Ti4S3Se4Te (P3m1)

Ti4S3Se4Te was derived from Mo4S3Se4Te (P3m1; itself made from MoSe2 by substitution) by replacing Mo by Ti.

We optimised the atoms and lattice with plane-wave rev-vdW-DF2 in VASP, keeping the symmetry. We then ran r2SCAN+rVV10 (VASP) and LDA (Quantum ESPRESSO) on the result.

Computing times, on virtual CPUs of a shared server
Method | k-points | One run
rev-vdW-DF2 (VASP) | 12×12×1 | not given
LDA (Quantum ESPRESSO) | 12×12×1 | 4.8 min on 2 CPUs
r2SCAN+rVV10 (VASP) | 12×12×1 | not given
One run is the wall time to compute the 12-atom cell from scratch, at fixed geometry with those k-points, plus any analysis of its bands, orbitals and charges, which differs between methods.

The density of states is a broadened average over interpolated bands, and can be 20% or more from the value at the Fermi level itself. The formation energy's elemental references include the S8 molecule.

The crystal is trigonal (P3m1). Its primitive cell in fractional coordinates:
a, b, c = 3.451, 3.451, 25.003 Å; α, β, γ = 90°, 90°, 120°
S 0 0 0.942
S 0.3333 0.6667 0.0599
S 0 0 0.3042
Se 0.3333 0.6667 0.5671
Se 0 0 0.8189
Se 0.3333 0.6667 0.6967
Se 0.3333 0.6667 0.1832
Ti 0 0 0.6322
Ti 0.3333 0.6667 0.8862
Ti 0 0 0.1158
Ti 0.3333 0.6667 0.3571
Te 0 0 0.4367

Formation energy (eV/atom): rev-vdW-DF2 gives −1.090
Volume per atom (Å³): rev-vdW-DF2 gives 21.49
Density of states within 0.4 eV of E_F (states/eV per atom): rev-vdW-DF2 gives 0.49, r2SCAN+rVV10 gives 0.36, LDA gives 0.53

It has no band gap in rev-vdW-DF2, and the states at the Fermi level are mainly Ti d. The tight-binding model GFN1-xTB disagrees on the density of states within 0.4 eV of E_F, giving 0.92 states/eV per atom.